W2CoPd4Cu (P4/mmm)

This crystal was modelled from W2CoPt4Cu (P4/mmm; itself made from FePt2Ni by substitution) by replacing Pt by Pd.

How was it computed?
Structure relaxed by r2SCAN in the program VASP. Also run on that structure: TM (VASP). Relaxed separately: PBEsol (VASP) and the machine-learned potential SevenNet-0.

Computing times, on virtual CPUs of a shared Intel Xeon server
Method | k-points | One run
r2SCAN (VASP) | 10×10×5 | not given
PBEsol (VASP) | 10×10×5 | not given
TM (VASP) | 10×10×5 | not given
SevenNet-0 | n/a | under 1 s on 1 CPU
PBEsol+DMFT (w2dynamics) | 10×10×6 | 26 min on 8 CPUs
One run is the wall time to compute the 8-atom cell from scratch, at fixed geometry with those k-points, plus any analysis of its bands, orbitals and charges, which differs between methods. DMFT's k-points and times are for primitive cells, which can have fewer atoms, and one run covers its bands and all the iterations of its loop.

A machine-learned potential finds that this structure, once disturbed, distorts and gains at least 80 meV per atom. r2SCAN tends to overstate a metal's moments. TM is Tao and Mo's meta-GGA, which comes from an expansion of the density matrix. The density of states is a broadened average over interpolated bands, and can be 20% or more from the value at the Fermi level itself. The spins were started parallel, and another order may lie lower.

Where are the atoms?
The crystal is tetragonal (P4/mmm). Its primitive cell in POSCAR format:
W2CoPd4Cu
1.0
3.8127 0 0
0 3.8127 0
0 0 7.8295
Co Cu W Pd
1 1 2 4
Direct
0.5 0.5 0
0.5 0.5 0.5
0 0 0
0 0 0.5
0.5 0 0.2493
0 0.5 0.2493
0.5 0 0.7507
0 0.5 0.7507

What does the calculation predict?
Property | r2SCAN | PBEsol | SevenNet-0 | TM
Formation energy (eV/atom) | 0.311 | 0.241 | 0.029 | n/a
Spin moment per atom (μB) | 0.47 | 0.32 | n/a | 0.42
Volume per atom (Å³) | 14.23 | 13.85 | 14.28 | n/a
Bulk modulus (GPa) | n/a | n/a | 225 | n/a
Density of states at E_F (states/eV per atom) | 1.01 | 1.36 | n/a | 1.16

It has no band gap in r2SCAN, and the states at the Fermi level are mainly W d and Pd d. Dynamical mean-field theory (PBEsol+DMFT in w2dynamics; U = 7.3 eV and J = 0.88 eV on Co d; U = 9.4 eV and J = 0.98 eV on Cu d; U = 5.1 eV and J = 0.7 eV on Pd d) describes the paramagnet at 600 K. Such results depend on U and J. The paramagnet is a Fermi liquid. It has a mass enhancement of 1.1 and no large unscreened d moment.

What is known of its stability?
At 0 K, SevenNet-0 finds it unstable, with imaginary vibration in a supercell of 32 atoms (down to 37i cm⁻¹). In r2SCAN it is unstable against its elements.